Relaxed structures: Cs3AgO

Biaxial strain was applied to Cs3AgO in the (10-10) plane. Positive strain is tensile. Indices refer to the conventional cell of the ordered crystal (P63/mmc). The atoms and the rest of the lattice relaxed, so that the only stress is the imposed one.

Cs3AgO (P63/mmc), relaxed in LDA (CP2K):
{"group": "P6_3/mmc", "cell": {"a": 7.684, "c": 6.896}, "sites": [["Ag", "2d", "1/3", "2/3", 0.75], ["Cs", "6h", 0.1615, 0.3231, 0.25], ["O", "2a", 0, 0, 0]]}

Cs3AgO (P63/mmc), -1% biaxial strain in the (10-10) plane, relaxed in PBEsol (VASP):
{"group": "Cmcm", "cell": {"a": 7.854, "b": 13.797, "c": 7.003}, "sites": [["Ag", "4c", 0, 0.3326, 0.25], ["Cs", "4c", 0, 0.157, 0.75], ["Cs", "8g", 0.2377, 0.0785, 0.25], ["O", "4a", 0, 0, 0]]}

Cs3AgO (P63/mmc), -1% biaxial strain in the (10-10) plane, relaxed in LDA (CP2K):
{"group": "Cmcm", "cell": {"a": 7.608, "b": 13.381, "c": 6.826}, "sites": [["Ag", "4c", 0, 0.3326, 0.25], ["Cs", "4c", 0, 0.1614, 0.75], ["Cs", "8g", 0.2443, 0.0809, 0.25], ["O", "4a", 0, 0, 0]]}

Cs3AgO (P63/mmc), -2% biaxial strain in the (10-10) plane, relaxed in PBEsol (VASP):
{"group": "Cmcm", "cell": {"a": 7.774, "b": 13.855, "c": 6.932}, "sites": [["Ag", "4c", 0, 0.3319, 0.25], ["Cs", "4c", 0, 0.157, 0.75], ["Cs", "8g", 0.2399, 0.0786, 0.25], ["O", "4a", 0, 0, 0]]}

Cs3AgO (P63/mmc), -2% biaxial strain in the (10-10) plane, relaxed in LDA (CP2K):
{"group": "Cmcm", "cell": {"a": 7.531, "b": 13.452, "c": 6.758}, "sites": [["Ag", "4c", 0, 0.3319, 0.25], ["Cs", "4c", 0, 0.1612, 0.75], ["Cs", "8g", 0.246, 0.0812, 0.25], ["O", "4a", 0, 0, 0]]}

Cs3AgO (P63/mmc), -3% biaxial strain in the (10-10) plane, relaxed in PBEsol (VASP):
{"group": "Cmcm", "cell": {"a": 7.695, "b": 13.916, "c": 6.861}, "sites": [["Ag", "4c", 0, 0.331, 0.25], ["Cs", "4c", 0, 0.157, 0.75], ["Cs", "8g", 0.2419, 0.0788, 0.25], ["O", "4a", 0, 0, 0]]}

Cs3AgO (P63/mmc), -3% biaxial strain in the (10-10) plane, relaxed in LDA (CP2K):
{"group": "Cmcm", "cell": {"a": 7.454, "b": 13.526, "c": 6.689}, "sites": [["Ag", "4c", 0, 0.3312, 0.25], ["Cs", "4c", 0, 0.161, 0.75], ["Cs", "8g", 0.2476, 0.0815, 0.25], ["O", "4a", 0, 0, 0]]}

Cs3AgO (P63/mmc), -3% biaxial strain in the (10-10) plane, other dimensions held, relaxed in PBEsol (VASP):
{"group": "Cmcm", "cell": {"a": 7.695, "b": 13.74, "c": 6.861}, "sites": [["Ag", "4c", 0, 0.3317, 0.25], ["Cs", "4c", 0, 0.1584, 0.75], ["Cs", "8g", 0.242, 0.0795, 0.25], ["O", "4a", 0, 0, 0]]}

Cs3AgO (P63/mmc), -3% biaxial strain in the (10-10) plane, other dimensions held, relaxed in LDA (CP2K):
{"group": "Cmcm", "cell": {"a": 7.454, "b": 13.31, "c": 6.689}, "sites": [["Ag", "4c", 0, 0.3321, 0.25], ["Cs", "4c", 0, 0.1627, 0.75], ["Cs", "8g", 0.2479, 0.0821, 0.25], ["O", "4a", 0, 0, 0]]}
